Relaxed structures: W3Mo

The amount of Cr in strained W3Mo was varied, by putting it in place of one Mo atom in cells of 32 and 20 atoms. In each cell the atoms and the lattice normal to the strained plane relaxed.

W3Mo (R-3m), under +1% of biaxial strain in the (0001) plane ({111} on the underlying cubic axes), relaxed in PBE (Quantum ESPRESSO):
{"group": "R-3m", "cell": {"a": 9.084, "c": 2.727}, "sites": [["Mo", "3b", 0, 0, 0.5], ["W", "9d", 0, 0.5, 0.5]]}

W3Mo (R-3m), under +1% of biaxial strain in the (0001) plane ({111} on the underlying cubic axes), relaxed in r2SCAN (VASP):
{"group": "R-3m", "cell": {"a": 9.084, "c": 2.694}, "sites": [["Mo", "3b", 0, 0, 0.5], ["W", "9d", 0, 0.5, 0.5]]}

Cr substituting for Mo in W3Mo (R-3m), under +1% of biaxial strain in the (0001) plane ({111} on the underlying cubic axes), 12.5% Cr, relaxed in PBE (Quantum ESPRESSO):
{"group": "R-3m", "cell": {"a": 9.084, "c": 21.708}, "sites": [["Cr", "3a", 0, 0, 0], ["Mo", "3b", 0, 0, 0.5], ["Mo", "6c", 0, 0, 0.1239], ["Mo", "6c", 0, 0, 0.2499], ["Mo", "6c", 0, 0, 0.3748], ["W", "9d", 0, 0.5, 0.5], ["W", "9e", 0, 0.5, 0], ["W", "18h", 0.0004, 0.5002, 0.875], ["W", "18h", 0.0016, 0.5008, 0.7497], ["W", "18h", 0.0026, 0.5013, 0.6253]]}

Cr substituting for Mo in W3Mo (R-3m), under +1% of biaxial strain in the (0001) plane ({111} on the underlying cubic axes), 12.5% Cr, relaxed in r2SCAN (VASP):
{"group": "R-3m", "cell": {"a": 9.084, "c": 21.421}, "sites": [["Cr", "3a", 0, 0, 0], ["Mo", "3b", 0, 0, 0.5], ["Mo", "6c", 0, 0, 0.1236], ["Mo", "6c", 0, 0, 0.2498], ["Mo", "6c", 0, 0, 0.3747], ["W", "9d", 0, 0.5, 0.5], ["W", "9e", 0, 0.5, 0], ["W", "18h", 0.0005, 0.5003, 0.875], ["W", "18h", 0.0018, 0.5009, 0.7496], ["W", "18h", 0.0029, 0.5015, 0.6253]]}

Cr substituting for Mo in W3Mo (R-3m), under +1% of biaxial strain in the (0001) plane ({111} on the underlying cubic axes), 20% Cr, relaxed in PBE (Quantum ESPRESSO):
{"group": "R-3m", "cell": {"a": 9.084, "c": 13.551}, "sites": [["Cr", "3b", 0, 0, 0.5], ["Mo", "6c", 0, 0, 0.1001], ["Mo", "6c", 0, 0, 0.3016], ["W", "9d", 0, 0.5, 0.5], ["W", "18h", 0.0017, 0.5009, 0.2997], ["W", "18h", 0.0023, 0.5012, 0.1003]]}

Cr substituting for Mo in W3Mo (R-3m), under +1% of biaxial strain in the (0001) plane ({111} on the underlying cubic axes), 20% Cr, relaxed in r2SCAN (VASP):
{"group": "R-3m", "cell": {"a": 9.084, "c": 13.372}, "sites": [["Cr", "3b", 0, 0, 0.5], ["Mo", "6c", 0, 0, 0.1002], ["Mo", "6c", 0, 0, 0.3021], ["W", "9d", 0, 0.5, 0.5], ["W", "18h", 0.0019, 0.501, 0.2996], ["W", "18h", 0.0026, 0.5013, 0.1003]]}
